Crystal record: LaFeB2 (P41)

The starting structure is that of LaRhC2 (P41), with Rh replaced by Fe, and C replaced by B.

Method
VASP relaxed the atoms and the lattice in PBE, with PBE PAW potentials (B, Fe_pv, La), a 520 eV cutoff, Gaussian smearing of 0.1 eV and 7×7×2 k-points along the computed cell's own vectors. The spins are collinear and spin–orbit coupling is left out, so no moment has an orbital part. An atom's moment is the part within a sphere round it, so the atoms' moments needn't add up to the cell's. In a test, such moments on V to Ni lay typically 0.2 to 0.4 μB from measured ordered moments. In a test, a search of spin orders like the one below ended with antiparallel spins for three in four known antiferromagnets, and with parallel ones for seven in eight ferromagnets.

Computing times, on virtual CPUs of a shared Intel Xeon server
Method | k-points | Work | Runs | Total CPU time
PBE (VASP) | 7×7×2 | 1 cell of 16 atoms, relaxed | 5 | 2.9 h
A total includes any relaxation, mostly from another method's geometry, and further runs for band edges, spin states, other properties or references, whose cells and meshes can differ.

The PBE formation energy is against the pure elements, each relaxed by the same method, and has no fitted corrections. In a test on known compounds, such values lay typically 0.05 eV per atom from measured enthalpies, and over 0.18 in one case of ten. It doesn't show whether the crystal is stable against other compounds.

Results
Net spin moment of the 16-atom cell: PBE gives 4.14 μB
Formation energy: PBE gives −0.119 eV/atom
Volume: PBE gives 15.35 Å³ per atom

In PBE the state given has parallel spins, and no gap or one of under 0.1 eV. Its spins started with sizes of 3 μB on Fe. The crystal was first relaxed from a start with parallel spins, and two other patterns of signs were then tried at that geometry. The first state is the one given. The nearest other had antiparallel spins that don't cancel, with a net moment of 2.16 μB for this cell, and lay 2 meV per atom of Fe above it. So small a difference leaves the true order open. The relaxation kept the symmetry of the atoms and their starting spins. Any distortions of under 0.02 Å were then averaged out.

Structure
The crystal is tetragonal, P41 (No. 76), with a = 4.067 Å, c = 14.842 Å. These and the sites are of the conventional cell, and the computed one has 16 atoms.

Element | Site | Position | Spin moment in PBE (μB)
B | 4a | 0.3655, 0.6189, 0.0917 | −0.04
B | 4a | 0.3717, 0.1066, 0.2540 | −0.02
Fe | 4a | 0.3703, 0.3683, 0.4764 | 1.16
La | 4a | 0.8684, 0.1291, 0.1216 | −0.04